Relaxed structures: Fe2Co3Ni3

In Fe2Co3Ni3, every Ni atom was replaced by Mn, Pd or Pt. Each began in the structure of Fe2Co3Ni3, and the atoms and the lattice relaxed within its symmetry.

Fe2Co3Ni3 (P4mm), spin-polarized, relaxed in LAK (VASP):
{"group": "P4mm", "cell": {"a": 3.564, "c": 7.308}, "sites": [["Co", "1b", 0.5, 0.5, 0.495], ["Co", "2c", 0, 0.5, 0.7509], ["Fe", "1a", 0, 0, 0.0025], ["Fe", "1a", 0, 0, 0.4977], ["Ni", "1b", 0.5, 0.5, 0.0037], ["Ni", "2c", 0, 0.5, 0.2496]]}

Fe2Co3Pd3 (P4mm), spin-polarized, relaxed in LAK (VASP):
{"group": "P4mm", "cell": {"a": 3.864, "c": 7.351}, "sites": [["Co", "1b", 0.5, 0.5, 0.5112], ["Co", "2c", 0, 0.5, 0.741], ["Fe", "1a", 0, 0, 0.5264], ["Fe", "1a", 0, 0, 0.9685], ["Pd", "1b", 0.5, 0.5, 0.9855], ["Pd", "2c", 0, 0.5, 0.2632]]}

Fe2Co3Pt3 (P4mm), spin-polarized, relaxed in LAK (VASP):
{"group": "P4mm", "cell": {"a": 3.86, "c": 7.328}, "sites": [["Co", "1b", 0.5, 0.5, 0.5102], ["Co", "2c", 0, 0.5, 0.7407], ["Fe", "1a", 0, 0, 0.523], ["Fe", "1a", 0, 0, 0.976], ["Pt", "1b", 0.5, 0.5, 0.9819], ["Pt", "2c", 0, 0.5, 0.2637]]}

Fe2Co3Pt3 (P4mm), held on the lattice of Fe2Co3Ni3, spin-polarized, relaxed in PBEsol (VASP):
{"group": "P4mm", "cell": {"a": 3.488, "c": 6.961}, "sites": [["Co", "1b", 0.5, 0.5, 0.5184], ["Co", "2c", 0, 0.5, 0.7388], ["Fe", "1a", 0, 0, 0.5237], ["Fe", "1a", 0, 0, 0.9757], ["Pt", "1b", 0.5, 0.5, 0.9802], ["Pt", "2c", 0, 0.5, 0.2623]]}

Fe2Co3Pt3 (P4mm), held on the lattice of Fe2Co3Ni3, spin-polarized, relaxed in LAK (VASP) (doubtful):
{"group": "P4mm", "cell": {"a": 3.563, "c": 7.313}, "sites": [["Co", "1b", 0.5, 0.5, 0.5141], ["Co", "2c", 0, 0.5, 0.7413], ["Fe", "1a", 0, 0, 0.5191], ["Fe", "1a", 0, 0, 0.9782], ["Pt", "1b", 0.5, 0.5, 0.9826], ["Pt", "2c", 0, 0.5, 0.2617]]}
